Relaxed structures: InGaAlP3

A uniaxial stress strained InGaAlP3 along [010]. Positive strain is tensile. Indices refer to the conventional cell of the ordered crystal (Cm). The atoms and the rest of the lattice relaxed, so that the only stress is the imposed one.

InGaAlP3 (Cm), -1% uniaxial strain along [010], relaxed in PBEsol (VASP):
{"group": "Cm", "cell": {"a": 13.119, "b": 3.91, "c": 5.624, "beta": 115.35}, "sites": [["Al", "2a", 0.4978, 0.5, 0.9981], ["Ga", "2a", 0.3355, 0, 0.3363], ["In", "2a", 0.1669, 0.5, 0.6692], ["P", "2a", 0.1668, 0, 0.3884], ["P", "2a", 0.3418, 0.5, 0.1049], ["P", "2a", 0.4912, 0, 0.7531]]}

InGaAlP3 (Cm), -0.5% uniaxial strain along [010], relaxed in PBEsol (VASP):
{"group": "Cm", "cell": {"a": 13.112, "b": 3.929, "c": 5.61, "beta": 115.3}, "sites": [["Al", "2a", 0.4978, 0.5, 0.9977], ["Ga", "2a", 0.3355, 0, 0.3361], ["In", "2a", 0.1669, 0.5, 0.6686], ["P", "2a", 0.1668, 0, 0.3887], ["P", "2a", 0.3418, 0.5, 0.1052], ["P", "2a", 0.4912, 0, 0.7536]]}

InGaAlP3 (Cm), +0.5% uniaxial strain along [010], relaxed in PBEsol (VASP):
{"group": "Cm", "cell": {"a": 13.098, "b": 3.969, "c": 5.583, "beta": 115.2}, "sites": [["Al", "2a", 0.4977, 0.5, 0.997], ["Ga", "2a", 0.3356, 0, 0.3356], ["In", "2a", 0.1669, 0.5, 0.6675], ["P", "2a", 0.1668, 0, 0.3893], ["P", "2a", 0.3418, 0.5, 0.1059], ["P", "2a", 0.4913, 0, 0.7547]]}

InGaAlP3 (Cm), +1% uniaxial strain along [010], relaxed in PBEsol (VASP):
{"group": "Cm", "cell": {"a": 13.091, "b": 3.989, "c": 5.569, "beta": 115.14}, "sites": [["Al", "2a", 0.4977, 0.5, 0.9966], ["Ga", "2a", 0.3356, 0, 0.3353], ["In", "2a", 0.1669, 0.5, 0.6669], ["P", "2a", 0.1668, 0, 0.3897], ["P", "2a", 0.3417, 0.5, 0.1062], ["P", "2a", 0.4913, 0, 0.7553]]}

InGaAlP3 (Cm), +1% uniaxial strain along [010], other dimensions held, relaxed in PBEsol (VASP):
{"group": "Cm", "cell": {"a": 13.105, "b": 3.989, "c": 5.596, "beta": 115.25}, "sites": [["Al", "2a", 0.4976, 0.5, 0.9967], ["Ga", "2a", 0.3356, 0, 0.3354], ["In", "2a", 0.1669, 0.5, 0.6669], ["P", "2a", 0.1668, 0, 0.3897], ["P", "2a", 0.3417, 0.5, 0.1061], ["P", "2a", 0.4913, 0, 0.7551]]}
